Computed properties of TaSbO5 (Pmma)

TaSbO5 was derived from TaNbO5 (P21/m; itself made from Ta2O5 by substitution) by replacing Nb by Sb.

Method
The geometry is from PBEsol (VASP, 520 eV cutoff) under symmetry constraints. Single-point runs followed with the hybrid HSE06@PBE (GPAW) and r2SCAN (VASP). Values from the machine-learned potential PET-MAD-S 1.6 follow a separate relaxation.

Computing times, on virtual CPUs of a shared server
Method | k-points | One run
PBEsol (VASP) | 6×6×2 | not given
r2SCAN (VASP) | 6×6×2 | not given
HSE06@PBE (GPAW) | 4×4×1 | 4.9 min on 4 CPUs
PET-MAD-S 1.6 | n/a | under 1 s on 1 CPU
One run is the wall time to compute the 14-atom cell from scratch, at fixed geometry with those k-points, plus any analysis of its bands, orbitals and charges, which differs between methods.

Properties
Band gap (eV): PBEsol gives 0.16, HSE06@PBE gives 1.71, r2SCAN gives 0.66
Formation energy (eV/atom): PBEsol gives −2.100
Volume per atom (Å³): PBEsol gives 13.80, PET-MAD-S 1.6 gives 13.73
Harmonic-mean electron mass (m_e): r2SCAN gives 0.500
Harmonic-mean hole mass (m_e): r2SCAN gives 2.18
Highest TO phonon at Γ (cm⁻¹): PBEsol gives 960, PET-MAD-S 1.6 gives 985

Stability
At 0 K, PBEsol finds it unstable against strain.

Structure
The crystal is orthorhombic (Pmma). Its primitive cell in POSCAR format:
TaSbO5
1.0
-0.0041 0 -3.8412
0 3.8961 0
12.9092 0 -0.0137
O Sb Ta
10 2 2
Direct
0 0.25 0.5611
0 0.75 0.4389
0 0.75 0.0654
0 0.25 0.9346
0.5 0.75 0.9032
0.5 0.25 0.0968
0.5 0.25 0.3986
0 0.25 0.2491
0 0.75 0.7509
0.5 0.75 0.6014
0 0.75 0.6023
0 0.25 0.3977
0 0.25 0.1025
0 0.75 0.8975

Ta has 6 O at 1.89 to 2.17 Å; Sb has 6 O at 1.92 to 2.11 Å.